Relaxed structures: Rb2ThPbS4

In Rb2ThPbS4, one Pb atom in 4 was replaced by Sr or Sn. All runs used one cell of 32 atoms, in which the atoms and the lattice relaxed.

Rb2ThPbS4 (P2/m), relaxed in HSE06:
{"group": "P2/m", "cell": {"a": 7.439, "b": 4.265, "c": 8.008, "beta": 107.57}, "sites": [["Pb", "1f", 0, 0.5, 0.5], ["Rb", "1a", 0, 0, 0], ["Rb", "1e", 0.5, 0.5, 0], ["S", "2m", 0.2566, 0, 0.6999], ["S", "2n", 0.2846, 0.5, 0.3033], ["Th", "1g", 0.5, 0, 0.5]]}

Rb2ThPbS4 (P2/m), relaxed in r2SCAN+rVV10+SOC:
{"group": "P2/m", "cell": {"a": 7.4, "b": 4.246, "c": 7.943, "beta": 107.62}, "sites": [["Pb", "1f", 0, 0.5, 0.5], ["Rb", "1a", 0, 0, 0], ["Rb", "1e", 0.5, 0.5, 0], ["S", "2m", 0.2562, 0, 0.703], ["S", "2n", 0.2828, 0.5, 0.3005], ["Th", "1g", 0.5, 0, 0.5]]}

Sr substituting for Pb in Rb2ThPbS4 (P2/m), 1 in 4, relaxed in HSE06:
{"group": "C2/m", "cell": {"a": 14.881, "b": 17.086, "c": 9.137, "beta": 123.25}, "sites": [["Pb", "2c", 0, 0, 0.5], ["Pb", "4h", 0, 0.2506, 0.5], ["Rb", "2a", 0, 0, 0], ["Rb", "2b", 0, 0.5, 0], ["Rb", "4g", 0, 0.2503, 0], ["Rb", "8j", 0.2479, 0.1255, 0.9972], ["S", "4i", 0.2406, 0, 0.6965], ["S", "4i", 0.2411, 0.5, 0.6973], ["S", "8j", 0.0283, 0.3747, 0.3008], ["S", "8j", 0.0287, 0.1247, 0.3003], ["S", "8j", 0.2407, 0.25, 0.6965], ["Sr", "2d", 0, 0.5, 0.5], ["Th", "8j", 0.2496, 0.1251, 0.4997]]}

Sr substituting for Pb in Rb2ThPbS4 (P2/m), 1 in 4, relaxed in PBEsol:
{"group": "C2/m", "cell": {"a": 14.727, "b": 16.942, "c": 9.01, "beta": 123.33}, "sites": [["Pb", "2c", 0, 0, 0.5], ["Pb", "4h", 0, 0.2504, 0.5], ["Rb", "2a", 0, 0, 0], ["Rb", "2b", 0, 0.5, 0], ["Rb", "4g", 0, 0.2502, 0], ["Rb", "8j", 0.2478, 0.1256, 0.997], ["S", "4i", 0.2408, 0, 0.6977], ["S", "4i", 0.2411, 0.5, 0.6983], ["S", "8j", 0.027, 0.3748, 0.2986], ["S", "8j", 0.0276, 0.1247, 0.2983], ["S", "8j", 0.2408, 0.25, 0.6977], ["Sr", "2d", 0, 0.5, 0.5], ["Th", "8j", 0.2498, 0.1251, 0.4998]]}

Sr substituting for Pb in Rb2ThPbS4 (P2/m), 1 in 4, relaxed in r2SCAN:
{"group": "C2/m", "cell": {"a": 14.891, "b": 17.124, "c": 9.133, "beta": 123.27}, "sites": [["Pb", "2c", 0, 0, 0.5], ["Pb", "4h", 0, 0.2504, 0.5], ["Rb", "2a", 0, 0, 0], ["Rb", "2b", 0, 0.5, 0], ["Rb", "4g", 0, 0.2503, 0], ["Rb", "8j", 0.2479, 0.1256, 0.9971], ["S", "4i", 0.2408, 0, 0.6977], ["S", "4i", 0.241, 0.5, 0.6982], ["S", "8j", 0.0276, 0.3748, 0.2996], ["S", "8j", 0.0282, 0.1247, 0.2992], ["S", "8j", 0.2409, 0.25, 0.6976], ["Sr", "2d", 0, 0.5, 0.5], ["Th", "8j", 0.2498, 0.1251, 0.4998]]}

Sr substituting for Pb in Rb2ThPbS4 (P2/m), 1 in 4, relaxed in r2SCAN+rVV10+SOC:
{"group": "C2/m", "cell": {"a": 14.801, "b": 17.014, "c": 9.07, "beta": 123.33}, "sites": [["Pb", "2c", 0, 0, 0.5], ["Pb", "4h", 0, 0.2504, 0.5], ["Rb", "2a", 0, 0, 0], ["Rb", "2b", 0, 0.5, 0], ["Rb", "4g", 0, 0.2502, 0], ["Rb", "8j", 0.2478, 0.1256, 0.9971], ["S", "4i", 0.2412, 0, 0.6994], ["S", "4i", 0.2413, 0.5, 0.6999], ["S", "8j", 0.0265, 0.3748, 0.2976], ["S", "8j", 0.0272, 0.1247, 0.2974], ["S", "8j", 0.2412, 0.2501, 0.6993], ["Sr", "2d", 0, 0.5, 0.5], ["Th", "8j", 0.2498, 0.1251, 0.4999]]}

Sn substituting for Pb in Rb2ThPbS4 (P2/m), 1 in 4, relaxed in HSE06:
{"group": "C2/m", "cell": {"a": 14.857, "b": 17.034, "c": 9.127, "beta": 123.34}, "sites": [["Pb", "2c", 0, 0, 0.5], ["Pb", "4h", 0, 0.2505, 0.5], ["Rb", "2a", 0, 0, 0], ["Rb", "2b", 0, 0.5, 0], ["Rb", "4g", 0, 0.2513, 0], ["Rb", "8j", 0.2499, 0.3752, 0.9994], ["S", "4i", 0.2375, 0.5, 0.6944], ["S", "4i", 0.2407, 0, 0.6968], ["S", "8j", 0.0279, 0.3769, 0.3031], ["S", "8j", 0.0282, 0.1251, 0.2991], ["S", "8j", 0.2409, 0.2497, 0.6971], ["Sn", "2d", 0, 0.5, 0.5], ["Th", "8j", 0.2499, 0.3752, 0.5005]]}

Sn substituting for Pb in Rb2ThPbS4 (P2/m), 1 in 4, relaxed in PBEsol:
{"group": "C2/m", "cell": {"a": 14.714, "b": 16.886, "c": 9.001, "beta": 123.48}, "sites": [["Pb", "2c", 0, 0, 0.5], ["Pb", "4h", 0, 0.2505, 0.5], ["Rb", "2a", 0, 0, 0], ["Rb", "2b", 0, 0.5, 0], ["Rb", "4g", 0, 0.2516, 0], ["Rb", "8j", 0.2498, 0.3753, 0.9993], ["S", "4i", 0.2372, 0.5, 0.6951], ["S", "4i", 0.2408, 0, 0.6981], ["S", "8j", 0.0268, 0.1252, 0.2969], ["S", "8j", 0.0268, 0.3772, 0.3014], ["S", "8j", 0.241, 0.2498, 0.6983], ["Sn", "2d", 0, 0.5, 0.5], ["Th", "8j", 0.25, 0.3752, 0.5005]]}

Sn substituting for Pb in Rb2ThPbS4 (P2/m), 1 in 4, relaxed in r2SCAN:
{"group": "C2/m", "cell": {"a": 14.871, "b": 17.069, "c": 9.123, "beta": 123.38}, "sites": [["Pb", "2c", 0, 0, 0.5], ["Pb", "4h", 0, 0.2505, 0.5], ["Rb", "2a", 0, 0, 0], ["Rb", "2b", 0, 0.5, 0], ["Rb", "4g", 0, 0.2515, 0], ["Rb", "8j", 0.2498, 0.3753, 0.9993], ["S", "4i", 0.2376, 0.5, 0.6953], ["S", "4i", 0.2408, 0, 0.698], ["S", "8j", 0.0274, 0.377, 0.3021], ["S", "8j", 0.0275, 0.1252, 0.2978], ["S", "8j", 0.2411, 0.2497, 0.6983], ["Sn", "2d", 0, 0.5, 0.5], ["Th", "8j", 0.25, 0.3752, 0.5005]]}

Sn substituting for Pb in Rb2ThPbS4 (P2/m), 1 in 4, relaxed in r2SCAN+rVV10+SOC:
{"group": "C2/m", "cell": {"a": 14.784, "b": 16.957, "c": 9.06, "beta": 123.45}, "sites": [["Pb", "2c", 0, 0, 0.5], ["Pb", "4h", 0, 0.2505, 0.5], ["Rb", "2a", 0, 0, 0], ["Rb", "2b", 0, 0.5, 0], ["Rb", "4g", 0, 0.2517, 0], ["Rb", "8j", 0.2499, 0.3752, 0.9994], ["S", "4i", 0.2378, 0.5, 0.6969], ["S", "4i", 0.2411, 0, 0.6997], ["S", "8j", 0.0263, 0.1252, 0.2959], ["S", "8j", 0.0264, 0.3771, 0.3004], ["S", "8j", 0.2413, 0.2498, 0.6999], ["Sn", "2d", 0, 0.5, 0.5], ["Th", "8j", 0.25, 0.1249, 0.4994]]}
